Relaxed structures from a DFT study of interstitial Zn in MoSi2 (P6222)

They can include metastable forms and reference structures, such as a clean host or a free molecule. Learned potentials proposed many of the starting structures, and made any amorphous part.

A periodic cell (Mo24Si48Zn, charge +2), relaxed in r2SCAN:
73
Lattice="0 -7.9397 -6.5772 0 -7.9397 6.5772 -9.1679 0 -6.5772" pbc="T T T"
Zn -9.154 -7.928 -12.068
Si -7.665 -8.579 -10.682
Mo -5.698 -5.936 -8.756
Si -7.957 -4.61 -8.775
Mo -8 -9.938 -8.724
Si -5.667 -8.57 -8.744
Si -8.037 -7.229 -8.712
Si -8.96 -14.255 -6.874
Si -6.79 -13.166 -6.57
Mo -9.15 -11.876 -6.579
Mo -4.564 -11.9 -6.562
Si -6.836 -10.598 -6.568
Si -9.153 -9.22 -6.556
Si -4.58 -9.233 -6.589
Mo -2.312 -7.971 -6.613
Mo -6.857 -7.926 -6.574
Si -9.144 -6.641 -6.556
Si -4.563 -6.637 -6.584
Si -6.855 -5.253 -6.574
Mo -9.146 -3.986 -6.579
Mo -4.564 -3.961 -6.556
Si -6.855 -2.635 -6.578
Si -5.633 -15.167 -4.399
Mo -7.959 -13.869 -4.357
Si -5.724 -12.539 -4.355
Si -7.975 -11.264 -4.39
Si -3.412 -11.258 -4.358
Mo -5.712 -9.914 -4.395
Mo -1.18 -9.925 -4.356
Si -8.016 -8.588 -4.411
Si -3.503 -8.631 -4.397
Si -5.707 -7.271 -4.394
Mo -8.011 -5.937 -4.395
Mo -3.446 -5.94 -4.383
Si -5.756 -4.593 -4.386
Si -1.125 -4.647 -4.398
Si -8.009 -3.272 -4.399
Si -3.378 -3.325 -4.388
Mo -5.691 -1.977 -4.387
Si -1.472 -7.28 -4.101
Si -7.992 -7.311 -2.264
Si -3.46 -15.221 -2.198
Mo -1.152 -13.871 -2.246
Si -3.412 -12.558 -2.174
Si -1.181 -11.251 -2.198
Si -5.726 -11.242 -2.174
Mo -7.984 -9.928 -2.247
Mo -3.441 -9.925 -2.179
Si -5.678 -8.579 -2.197
Si -3.47 -7.291 -2.168
Mo -5.697 -5.93 -2.214
Si -7.957 -4.589 -2.231
Si -3.418 -4.607 -2.186
Si -5.718 -3.314 -2.187
Si -1.18 -3.332 -2.231
Mo -3.442 -1.994 -2.213
Si -1.1 -8.633 -2.131
Mo -1.138 -5.922 -2.143
Si -0.169 -1.603 -0.297
Si -2.276 -13.227 -0.001
Si -2.275 -10.608 0.004
Si -4.568 -9.22 -0.007
Mo -6.818 -7.889 -0.035
Mo -2.272 -7.933 0.003
Si -4.551 -6.626 -0.012
Si -2.295 -5.262 0.011
Si -2.338 -2.694 0.008
Mo -1.127 -9.917 2.184
Si -3.428 -8.587 2.186
Si -1.12 -7.269 2.165
Mo -3.426 -5.942 2.184
Si -1.159 -4.595 2.191
Si -1.147 -8.547 4.314

A periodic cell (Mo24Si48Zn), relaxed in r2SCAN:
73
Lattice="0 -7.9397 -6.5772 0 -7.9397 6.5772 -9.1679 0 -6.5772" pbc="T T T"
Zn -9.159 -7.947 -12.065
Si -7.674 -8.583 -10.676
Mo -5.721 -5.938 -8.751
Si -7.987 -4.62 -8.775
Mo -7.997 -9.945 -8.699
Si -5.684 -8.571 -8.744
Si -8.061 -7.227 -8.716
Si -8.991 -14.258 -6.859
Si -6.799 -13.195 -6.563
Mo -4.583 -11.908 -6.566
Si -6.846 -10.609 -6.56
Si -4.598 -9.226 -6.592
Mo -6.882 -7.934 -6.568
Mo -2.36 -7.942 -6.629
Si -4.582 -6.648 -6.585
Si -6.877 -5.264 -6.577
Mo -9.166 -4.003 -6.58
Si -6.874 -2.646 -6.582
Mo -4.581 -3.972 -6.549
Si -5.662 -15.167 -4.417
Mo -7.967 -13.833 -4.355
Si -5.75 -12.546 -4.357
Si -7.985 -11.277 -4.387
Si -3.423 -11.275 -4.36
Mo -1.211 -9.989 -4.366
Mo -5.714 -9.913 -4.394
Si -3.508 -8.65 -4.413
Si -8.04 -8.596 -4.402
Si -5.72 -7.288 -4.391
Mo -8.026 -5.952 -4.39
Mo -3.467 -5.946 -4.384
Si -1.138 -4.655 -4.389
Si -5.779 -4.601 -4.386
Si -8.035 -3.28 -4.388
Si -3.392 -3.337 -4.388
Mo -5.703 -1.994 -4.387
Si -1.486 -7.287 -4.114
Mo -1.152 -13.876 -2.259
Mo -8.022 -9.953 -2.255
Si -3.48 -15.217 -2.198
Si -3.423 -12.565 -2.177
Si -5.749 -11.256 -2.175
Si -1.185 -11.26 -2.198
Mo -3.453 -9.942 -2.176
Si -5.696 -8.604 -2.197
Si -8.016 -7.326 -2.248
Si -3.489 -7.311 -2.171
Mo -5.713 -5.938 -2.214
Si -7.969 -4.6 -2.222
Si -3.437 -4.617 -2.183
Si -5.737 -3.325 -2.183
Si -1.208 -3.343 -2.225
Mo -3.465 -2.003 -2.214
Si -1.115 -8.65 -2.144
Mo -1.18 -5.939 -2.127
Si -0.192 -1.622 -0.289
Mo -6.801 -7.933 -0.055
Si -2.293 -13.235 -0.007
Mo 0.001 -11.873 0.001
Si -2.289 -10.617 0
Si -4.583 -9.23 -0.008
Si -0.001 -9.218 0.021
Mo -2.283 -7.943 0.008
Si -4.568 -6.652 -0.018
Si -0.001 -6.657 0.023
Si -2.322 -5.269 0.018
Si -2.373 -2.689 0.017
Mo -1.147 -9.923 2.185
Si -3.451 -8.59 2.187
Si -1.133 -7.281 2.172
Mo -3.465 -5.965 2.182
Si -1.184 -4.601 2.192
Si -1.162 -8.552 4.325

A periodic cell (Mo24Si48Zn, atomic moments summing to 1.7 μB), relaxed in r2SCAN:
73
Lattice="0 -7.9397 -6.5772 0 -7.9397 6.5772 -9.1679 0 -6.5772" pbc="T T T"
Zn -9.164 -7.945 -12.06
Si -7.668 -8.586 -10.675
Mo -5.718 -5.945 -8.751
Si -7.979 -4.615 -8.769
Mo -8.013 -9.942 -8.703
Si -5.688 -8.579 -8.746
Si -8.061 -7.234 -8.711
Si -8.99 -14.262 -6.864
Si -6.808 -13.186 -6.565
Mo -4.583 -11.91 -6.561
Si -6.853 -10.61 -6.564
Si -4.599 -9.239 -6.59
Mo -2.352 -7.97 -6.616
Mo -6.882 -7.936 -6.569
Si -9.163 -6.657 -6.552
Si -4.585 -6.651 -6.587
Si -6.876 -5.263 -6.575
Mo -9.163 -4 -6.572
Mo -4.582 -3.97 -6.559
Si -6.871 -2.637 -6.583
Si -5.651 -15.175 -4.407
Mo -7.972 -13.855 -4.352
Si -5.745 -12.548 -4.356
Si -7.992 -11.276 -4.388
Si -3.428 -11.27 -4.358
Mo -1.205 -9.965 -4.355
Mo -5.723 -9.926 -4.399
Si -8.036 -8.594 -4.406
Si -3.518 -8.64 -4.403
Si -5.724 -7.287 -4.392
Mo -3.482 -5.956 -4.405
Mo -8.022 -5.949 -4.404
Si -1.147 -4.654 -4.389
Si -5.773 -4.596 -4.39
Si -8.026 -3.283 -4.391
Si -3.398 -3.344 -4.391
Mo -5.693 -1.983 -4.404
Si -1.496 -7.286 -4.107
Mo -1.165 -13.872 -2.255
Mo -8.011 -9.947 -2.252
Si -8.02 -7.323 -2.254
Si -3.475 -15.222 -2.196
Si -3.423 -12.566 -2.177
Si -5.751 -11.254 -2.177
Si -1.194 -11.264 -2.192
Mo -3.457 -9.935 -2.174
Si -5.699 -8.598 -2.196
Si -3.484 -7.301 -2.173
Mo -5.712 -5.935 -2.21
Si -7.973 -4.6 -2.225
Si -3.437 -4.621 -2.188
Si -5.736 -3.322 -2.188
Si -1.202 -3.342 -2.225
Mo -3.463 -2.006 -2.21
Si -1.115 -8.643 -2.137
Mo -1.163 -5.939 -2.125
Si -0.188 -1.622 -0.29
Si -2.296 -13.243 -0.008
Mo -0.002 -11.883 0.005
Si -2.291 -10.619 0.004
Si -4.582 -9.229 -0.01
Si -0.005 -9.222 0.024
Mo -6.81 -7.907 -0.039
Mo -2.284 -7.942 0.009
Si -4.567 -6.641 -0.015
Si -2.315 -5.271 0.014
Si -2.362 -2.698 0.013
Mo -1.15 -9.925 2.172
Si -3.447 -8.593 2.187
Si -1.134 -7.284 2.17
Mo -3.452 -5.952 2.18
Si -1.178 -4.601 2.191
Si -1.156 -8.556 4.321

A periodic cell (Mo24Si48Zn, charge -2), relaxed in r2SCAN:
73
Lattice="0 -7.9397 -6.5772 0 -7.9397 6.5772 -9.1679 0 -6.5772" pbc="T T T"
Si -8.055 -8.65 -10.932
Mo -8.066 -9.952 -8.775
Si -5.715 -8.66 -8.746
Si -8.07 -7.37 -8.732
Mo -5.724 -5.989 -8.739
Si -8.001 -4.653 -8.724
Si -6.9 -11.953 -7.696
Mo -6.868 -7.993 -6.56
Si -9.167 -6.691 -6.579
Si -4.57 -6.705 -6.554
Si -6.859 -5.267 -6.605
Mo -9.149 -3.982 -6.567
Si -6.867 -2.699 -6.577
Si -9.141 -14.605 -6.508
Si -4.583 -9.32 -6.545
Mo -2.306 -8.03 -6.512
Mo -4.596 -3.987 -6.55
Zn -6.682 -13.563 -6.253
Si -7.095 -10.358 -6.265
Mo -7.958 -5.953 -4.542
Si -3.458 -8.643 -4.357
Si -5.699 -7.322 -4.376
Si -1.136 -7.337 -4.363
Mo -3.426 -6.002 -4.375
Si -5.752 -4.682 -4.422
Si -3.395 -3.361 -4.379
Si -7.976 -3.347 -4.402
Mo -5.698 -2.002 -4.416
Si -5.704 -15.274 -4.345
Si -5.713 -12.555 -4.316
Si -8.064 -11.337 -4.306
Si -3.403 -11.297 -4.349
Mo -1.152 -9.966 -4.34
Mo -5.735 -9.925 -4.31
Si -8.074 -8.571 -4.329
Si -1.168 -4.666 -4.339
Mo -8.064 -13.969 -4.247
Si -8.461 -4.752 -2.488
Si -5.343 -3.356 -2.459
Si -5.77 -11.285 -2.158
Mo -8.041 -9.962 -2.187
Mo -3.452 -9.952 -2.166
Si -5.72 -8.612 -2.169
Si -1.135 -8.624 -2.179
Si -8.042 -7.271 -2.153
Si -3.471 -7.333 -2.184
Mo -5.693 -6.036 -2.208
Mo -1.161 -6.006 -2.151
Si -1.165 -3.34 -2.155
Mo -3.398 -2.008 -2.18
Si -3.486 -15.281 -2.148
Si -3.45 -12.595 -2.147
Si -1.269 -11.276 -2.141
Si -3.342 -4.725 -2.132
Mo -1.275 -13.899 -2
Si -2.302 -10.623 0.038
Si -4.583 -9.272 0.006
Si -0.081 -9.263 0.022
Mo -6.888 -8.076 0.032
Mo -2.295 -7.974 0.028
Si -4.511 -6.694 -0.004
Si -2.28 -5.283 0.045
Mo -4.457 -4.003 0.038
Si -2.268 -2.701 0.047
Si -0.01 -1.356 0.026
Si -2.343 -13.211 0.068
Mo -0.092 -11.891 0.054
Mo -1.178 -9.934 2.24
Si -3.433 -8.599 2.22
Mo -3.402 -6 2.228
Si -1.129 -4.694 2.231
Si -1.131 -7.287 2.252
Si -1.107 -8.588 4.434

A periodic cell (Mo24Si48Zn, charge -1, atomic moments summing to 0.8 μB), relaxed in r2SCAN:
73
Lattice="0 -7.9397 -6.5772 0 -7.9397 6.5772 -9.1679 0 -6.5772" pbc="T T T"
Si -8.057 -8.647 -10.932
Mo -8.065 -9.971 -8.768
Si -5.719 -8.664 -8.75
Si -8.072 -7.368 -8.732
Mo -5.728 -5.993 -8.742
Si -8.006 -4.654 -8.72
Si -6.906 -11.967 -7.693
Si -4.587 -9.312 -6.55
Mo -6.864 -7.991 -6.564
Si -9.166 -6.688 -6.576
Si -4.568 -6.703 -6.554
Si -6.858 -5.276 -6.608
Mo -9.156 -3.985 -6.565
Mo -4.588 -3.989 -6.551
Si -6.867 -2.697 -6.581
Si -9.133 -14.603 -6.512
Mo -2.302 -8.024 -6.517
Si -7.065 -10.357 -6.256
Zn -6.697 -13.57 -6.245
Mo -7.953 -5.961 -4.54
Si -3.45 -8.641 -4.357
Si -5.693 -7.323 -4.376
Si -1.139 -7.336 -4.362
Mo -3.43 -5.998 -4.372
Si -5.752 -4.685 -4.429
Si -3.394 -3.357 -4.383
Si -7.974 -3.344 -4.412
Mo -5.708 -1.995 -4.42
Si -5.712 -15.275 -4.345
Si -5.717 -12.557 -4.311
Si -8.057 -11.339 -4.299
Si -3.405 -11.297 -4.346
Mo -1.149 -9.972 -4.345
Mo -5.717 -9.925 -4.307
Si -8.069 -8.571 -4.329
Si -1.172 -4.664 -4.335
Mo -8.076 -13.964 -4.246
Si -8.456 -4.76 -2.504
Si -5.359 -3.345 -2.467
Si -3.491 -15.283 -2.151
Si -5.766 -11.285 -2.153
Mo -8.037 -9.959 -2.187
Mo -3.448 -9.955 -2.161
Si -5.715 -8.609 -2.165
Si -1.134 -8.631 -2.179
Si -8.043 -7.272 -2.153
Si -3.466 -7.331 -2.182
Mo -5.693 -6.011 -2.202
Si -1.166 -3.338 -2.154
Mo -3.403 -2.008 -2.178
Si -3.446 -12.598 -2.147
Si -1.264 -11.279 -2.137
Mo -1.167 -6.003 -2.146
Si -3.341 -4.711 -2.139
Mo -1.272 -13.904 -2.008
Si -2.298 -10.623 0.04
Si -4.582 -9.273 0.009
Si -0.078 -9.257 0.025
Mo -6.886 -8.075 0.027
Mo -2.292 -7.973 0.024
Si -4.519 -6.698 0.01
Si -2.287 -5.287 0.046
Mo -4.502 -3.998 0.043
Si -2.274 -2.698 0.045
Si -0.011 -1.353 0.026
Si -2.338 -13.221 0.068
Mo -0.061 -11.891 0.063
Mo -1.172 -9.936 2.235
Si -3.434 -8.601 2.218
Mo -3.41 -5.999 2.225
Si -1.139 -4.694 2.228
Si -1.13 -7.292 2.25
Si -1.107 -8.591 4.431

A periodic cell (Mo24Si48Zn, charge -1, atomic moments summing to 2.5 μB), relaxed in r2SCAN:
73
Lattice="0 -7.9397 -6.5772 0 -7.9397 6.5772 -9.1679 0 -6.5772" pbc="T T T"
Zn -9.167 -7.942 -12.057
Si -7.675 -8.594 -10.667
Si -5.697 -8.585 -8.751
Mo -5.721 -5.949 -8.754
Si -7.978 -4.615 -8.759
Mo -8.029 -9.938 -8.684
Si -8.064 -7.243 -8.705
Si -8.996 -14.26 -6.87
Si -6.815 -13.181 -6.567
Mo -4.582 -11.91 -6.561
Si -6.851 -10.617 -6.561
Si -4.598 -9.239 -6.595
Mo -2.35 -7.98 -6.623
Mo -6.883 -7.936 -6.567
Si -4.589 -6.651 -6.595
Si -6.873 -5.257 -6.573
Mo -4.58 -3.969 -6.569
Si -6.874 -2.638 -6.59
Mo -9.146 -11.885 -6.547
Si -9.157 -6.654 -6.544
Si -5.654 -15.183 -4.41
Si -5.746 -12.551 -4.358
Si -7.991 -11.274 -4.38
Si -3.426 -11.266 -4.359
Mo -5.716 -9.926 -4.407
Si -8.034 -8.594 -4.406
Si -3.516 -8.63 -4.405
Si -5.722 -7.289 -4.397
Mo -3.489 -5.972 -4.43
Mo -8.017 -5.95 -4.394
Si -1.149 -4.658 -4.381
Si -5.773 -4.594 -4.397
Si -8.023 -3.28 -4.385
Si -3.399 -3.346 -4.397
Mo -5.69 -1.968 -4.424
Mo -7.974 -13.861 -4.344
Mo -1.203 -9.958 -4.344
Si -1.494 -7.275 -4.095
Mo -1.168 -13.895 -2.268
Mo -8.007 -9.93 -2.263
Si -8.029 -7.323 -2.257
Si -3.477 -15.228 -2.204
Si -3.426 -12.57 -2.182
Si -1.196 -11.268 -2.18
Si -5.748 -11.25 -2.182
Mo -3.453 -9.933 -2.175
Si -5.698 -8.592 -2.202
Si -3.473 -7.294 -2.177
Mo -5.707 -5.931 -2.219
Si -7.977 -4.599 -2.216
Si -3.439 -4.628 -2.194
Si -5.734 -3.316 -2.194
Si -1.2 -3.343 -2.217
Mo -3.469 -2.011 -2.217
Si -1.112 -8.638 -2.13
Mo -1.143 -5.951 -2.103
Si -0.183 -1.618 -0.294
Si -2.293 -13.24 -0.015
Si -2.292 -10.623 0.007
Si -4.578 -9.229 -0.016
Si -0.01 -9.224 0.032
Mo -6.814 -7.898 -0.044
Mo -2.283 -7.942 0.012
Si -4.568 -6.64 -0.02
Si -2.315 -5.264 0.017
Mo -0.01 -3.993 0.024
Si -2.356 -2.698 0.011
Mo -1.159 -9.926 2.185
Si -3.45 -8.59 2.184
Si -1.136 -7.285 2.17
Mo -3.46 -5.951 2.17
Si -1.179 -4.603 2.198
Si -1.149 -8.559 4.319

A periodic cell (Mo24Si48Zn, charge +1, atomic moments summing to 0.8 μB), relaxed in r2SCAN:
73
Lattice="0 -7.9397 -6.5772 0 -7.9397 6.5772 -9.1679 0 -6.5772" pbc="T T T"
Zn -9.149 -7.927 -12.066
Si -7.662 -8.578 -10.681
Mo -5.7 -5.932 -8.754
Si -7.963 -4.61 -8.775
Mo -7.99 -9.937 -8.712
Si -5.666 -8.566 -8.744
Si -8.039 -7.223 -8.714
Si -8.961 -14.251 -6.87
Si -6.785 -13.172 -6.567
Mo -9.15 -11.868 -6.579
Mo -4.564 -11.899 -6.564
Si -6.832 -10.598 -6.565
Si -9.152 -9.214 -6.557
Si -4.579 -9.226 -6.591
Mo -2.326 -7.954 -6.62
Mo -6.859 -7.925 -6.571
Si -9.147 -6.644 -6.556
Si -4.563 -6.638 -6.584
Si -6.857 -5.254 -6.576
Mo -9.147 -3.989 -6.58
Mo -4.563 -3.962 -6.551
Si -6.855 -2.635 -6.58
Si -5.637 -15.165 -4.406
Mo -7.95 -13.847 -4.359
Si -5.727 -12.538 -4.357
Si -7.971 -11.266 -4.388
Si -3.409 -11.261 -4.359
Mo -5.705 -9.908 -4.396
Mo -1.187 -9.95 -4.362
Si -8.018 -8.588 -4.408
Si -3.498 -8.634 -4.404
Si -5.705 -7.274 -4.392
Mo -8.01 -5.939 -4.393
Mo -3.448 -5.938 -4.385
Si -5.759 -4.591 -4.387
Si -1.12 -4.648 -4.394
Si -8.015 -3.271 -4.395
Si -3.375 -3.327 -4.388
Mo -5.688 -1.98 -4.388
Si -1.473 -7.281 -4.106
Mo -1.143 -13.868 -2.253
Mo -7.994 -9.936 -2.251
Si -7.994 -7.315 -2.258
Si -3.46 -15.214 -2.198
Si -3.409 -12.556 -2.176
Si -1.175 -11.251 -2.198
Si -5.728 -11.244 -2.175
Mo -3.439 -9.928 -2.177
Si -5.679 -8.586 -2.197
Si -3.472 -7.296 -2.169
Mo -5.696 -5.928 -2.214
Si -7.954 -4.589 -2.227
Si -3.418 -4.607 -2.186
Si -5.719 -3.314 -2.186
Si -1.185 -3.333 -2.229
Mo -3.444 -1.994 -2.215
Si -1.099 -8.637 -2.136
Mo -1.149 -5.925 -2.136
Si -0.17 -1.606 -0.292
Si -2.276 -13.227 -0.004
Si -2.273 -10.607 0.002
Si -4.567 -9.221 -0.007
Mo -6.802 -7.904 -0.043
Mo -2.269 -7.933 0.006
Si -4.551 -6.633 -0.015
Si -2.299 -5.26 0.013
Si -2.344 -2.688 0.01
Mo -1.126 -9.916 2.184
Si -3.43 -8.584 2.186
Si -1.117 -7.271 2.168
Mo -3.435 -5.949 2.181
Si -1.163 -4.592 2.191
Si -1.145 -8.546 4.319

A periodic cell (Mo24Si48Zn, charge +1, atomic moments summing to 0.8 μB), relaxed in r2SCAN:
73
Lattice="0 -7.9397 -6.5772 0 -7.9397 6.5772 -9.1679 0 -6.5772" pbc="T T T"
Si -8.033 -8.573 -11.024
Mo -8.003 -9.952 -8.879
Si -8.02 -7.306 -8.855
Si -5.702 -8.584 -8.824
Mo -5.705 -5.931 -8.834
Si -7.996 -4.605 -8.834
Zn -9.026 -6.296 -6.893
Si -9.156 -14.58 -6.61
Si -6.862 -13.195 -6.628
Mo -9.157 -11.941 -6.642
Si -6.861 -10.579 -6.633
Si -4.573 -9.231 -6.641
Mo -6.777 -7.935 -6.627
Mo -2.277 -7.926 -6.634
Si -4.561 -6.633 -6.649
Si -6.834 -5.229 -6.623
Mo -9.162 -3.85 -6.618
Si -6.852 -2.646 -6.623
Si -9.162 -1.281 -6.614
Si -9.09 -8.034 -5.6
Si -1.124 -7.265 -4.479
Si -5.617 -7.209 -4.463
Mo -3.444 -5.937 -4.465
Si -1.179 -4.584 -4.453
Si -5.715 -15.211 -4.438
Mo -8.01 -13.88 -4.445
Si -5.759 -12.54 -4.435
Si -3.385 -11.26 -4.443
Si -8.008 -11.224 -4.445
Mo -5.682 -9.931 -4.429
Mo -1.15 -9.899 -4.439
Si -3.431 -8.584 -4.446
Mo -7.973 -5.932 -4.402
Si -5.739 -4.602 -4.421
Si -7.987 -3.311 -4.445
Si -3.434 -3.318 -4.41
Mo -5.721 -1.971 -4.442
Si -7.596 -8.531 -4.125
Mo -1.188 -5.916 -2.357
Si -1.198 -11.283 -2.302
Mo -3.448 -9.928 -2.261
Si -1.165 -8.507 -2.342
Si -3.455 -7.266 -2.256
Si -7.966 -4.615 -2.254
Si -1.179 -3.298 -2.254
Si -3.479 -15.229 -2.231
Mo -1.157 -13.873 -2.218
Si -3.435 -12.548 -2.246
Si -5.737 -11.259 -2.238
Mo -7.994 -9.925 -2.219
Si -5.66 -8.569 -2.219
Si -8.049 -7.226 -2.172
Mo -5.698 -5.938 -2.227
Si -3.416 -4.613 -2.236
Si -5.737 -3.308 -2.23
Mo -3.444 -1.978 -2.243
Si -0.304 -9.607 -0.426
Si -2.305 -13.207 -0.055
Si -4.59 -9.234 -0.058
Mo -2.316 -7.972 -0.065
Si -4.57 -6.638 -0.06
Si -2.259 -5.262 -0.078
Si -2.281 -2.649 -0.058
Mo -4.582 -11.895 -0.044
Si -2.395 -10.651 -0.035
Mo -6.867 -7.927 -0.047
Mo -4.569 -3.96 -0.034
Mo -1.176 -9.921 2.145
Si -3.507 -8.618 2.136
Mo -3.441 -5.948 2.126
Si -1.128 -4.628 2.11
Si -1.427 -7.256 2.361
Si -1.113 -8.62 4.371

A periodic cell (Mo24Si48Zn), relaxed in r2SCAN:
73
Lattice="0 -7.9397 -6.5772 0 -7.9397 6.5772 -9.1679 0 -6.5772" pbc="T T T"
Si -8.065 -8.619 -11.02
Si -7.583 -7.207 -9.134
Mo -7.962 -9.948 -8.811
Si -8 -4.71 -8.771
Si -5.627 -8.628 -8.731
Mo -5.599 -6 -8.612
Zn -9.093 -7.902 -7.75
Si -6.876 -13.211 -6.608
Si -6.811 -10.637 -6.571
Si -4.577 -9.279 -6.554
Mo -2.286 -7.975 -6.572
Mo -9.157 -3.974 -6.556
Si -6.855 -2.684 -6.579
Mo -6.817 -8.007 -6.502
Si -4.536 -6.68 -6.532
Si -6.873 -5.305 -6.546
Si -9.036 -9.517 -6.323
Mo -8.102 -13.939 -4.576
Mo -1.16 -9.973 -4.452
Si -5.741 -15.21 -4.372
Si -5.754 -12.614 -4.351
Si -7.981 -11.328 -4.365
Si -3.453 -11.296 -4.381
Mo -5.709 -9.973 -4.356
Si -3.47 -8.607 -4.401
Si -5.694 -7.308 -4.366
Si -1.127 -7.278 -4.448
Mo -3.45 -5.96 -4.393
Si -5.731 -4.627 -4.383
Si -1.193 -4.635 -4.403
Si -7.974 -3.324 -4.382
Si -3.429 -3.314 -4.383
Mo -5.724 -1.986 -4.384
Si -8.002 -8.598 -4.325
Mo -7.997 -5.952 -4.325
Si -1.473 -8.628 -2.471
Si -3.438 -15.251 -2.165
Mo -1.145 -13.906 -2.189
Si -3.383 -12.56 -2.17
Si -5.773 -11.32 -2.169
Si -1.151 -11.231 -2.189
Mo -8.035 -9.968 -2.197
Mo -3.462 -9.946 -2.188
Si -5.709 -8.627 -2.178
Si -8.044 -7.313 -2.171
Si -3.526 -7.268 -2.175
Mo -5.727 -5.972 -2.186
Mo -1.199 -5.944 -2.233
Si -7.986 -4.603 -2.188
Si -3.421 -4.63 -2.21
Si -1.171 -3.36 -2.194
Si -5.751 -3.332 -2.206
Mo -3.434 -2.013 -2.178
Si -0.021 -14.623 -0.055
Si -2.305 -13.203 0
Mo -4.567 -11.878 0.033
Mo -0.009 -11.902 -0.011
Si -2.28 -10.594 0.005
Si -4.595 -9.255 0.019
Mo -6.876 -7.975 -0.022
Mo -2.314 -7.916 0.041
Si -4.59 -6.664 0.02
Si -2.365 -5.269 -0.008
Mo -4.584 -3.993 -0.006
Si -2.293 -2.701 -0.014
Si -0.008 -1.321 -0.024
Si -0.157 -6.363 0.293
Mo -1.171 -9.947 2.237
Si -3.48 -8.597 2.208
Mo -3.464 -5.96 2.208
Si -1.189 -4.614 2.229
Si -1.171 -7.337 2.261
Si -1.123 -8.627 4.412

A periodic cell (Mo24Si48Zn, atomic moments summing to 1.7 μB), relaxed in r2SCAN:
73
Lattice="0 -7.9397 -6.5772 0 -7.9397 6.5772 -9.1679 0 -6.5772" pbc="T T T"
Si -8.056 -8.648 -11.015
Si -7.653 -7.288 -9.072
Mo -7.969 -9.974 -8.809
Si -8.02 -4.688 -8.761
Si -5.635 -8.657 -8.742
Mo -5.669 -5.98 -8.734
Zn -9.148 -7.934 -7.685
Si -9.158 -14.617 -6.603
Si -6.868 -13.22 -6.592
Mo -9.166 -11.938 -6.569
Si -6.793 -10.64 -6.591
Si -4.574 -9.256 -6.562
Mo -2.278 -7.945 -6.573
Si -4.558 -6.668 -6.564
Si -6.877 -5.323 -6.569
Mo -9.159 -3.964 -6.56
Mo -4.575 -3.974 -6.568
Si -6.856 -2.696 -6.577
Mo -6.792 -7.997 -6.528
Si -9.006 -9.557 -6.3
Mo -8.03 -13.908 -4.482
Mo -1.162 -9.957 -4.46
Si -5.699 -15.254 -4.4
Si -5.729 -12.574 -4.375
Si -7.971 -11.307 -4.354
Si -3.44 -11.284 -4.385
Mo -5.706 -9.959 -4.369
Si -3.469 -8.595 -4.404
Si -5.697 -7.299 -4.376
Si -1.117 -7.261 -4.434
Mo -3.457 -5.958 -4.397
Si -5.734 -4.641 -4.391
Si -1.184 -4.632 -4.387
Si -7.975 -3.339 -4.38
Si -3.428 -3.325 -4.391
Mo -5.712 -2.007 -4.395
Si -7.994 -8.58 -4.327
Mo -8.001 -5.942 -4.328
Si -1.478 -8.632 -2.471
Si -3.448 -15.239 -2.177
Mo -1.146 -13.907 -2.181
Si -3.385 -12.556 -2.181
Si -5.779 -11.303 -2.18
Si -1.148 -11.237 -2.183
Mo -8.026 -9.952 -2.186
Mo -3.473 -9.945 -2.179
Si -5.714 -8.618 -2.181
Si -8.043 -7.301 -2.169
Si -3.524 -7.26 -2.175
Mo -5.728 -5.971 -2.18
Mo -1.203 -5.933 -2.234
Si -7.988 -4.618 -2.185
Si -3.416 -4.626 -2.215
Si -1.176 -3.355 -2.189
Si -5.751 -3.348 -2.213
Mo -3.437 -2.007 -2.181
Si -2.303 -13.211 0.001
Si -2.28 -10.593 0.007
Si -4.596 -9.247 0.013
Mo -6.875 -7.971 0.001
Mo -2.35 -7.914 0.045
Si -4.584 -6.659 0.016
Si -2.372 -5.266 -0.018
Mo -4.581 -3.988 -0.004
Si -2.292 -2.689 -0.017
Si -0.009 -1.301 -0.024
Si -0.18 -6.344 0.299
Mo -1.161 -9.96 2.244
Si -3.465 -8.609 2.205
Mo -3.456 -5.956 2.211
Si -1.193 -4.61 2.231
Si -1.17 -7.339 2.262
Si -1.124 -8.619 4.412
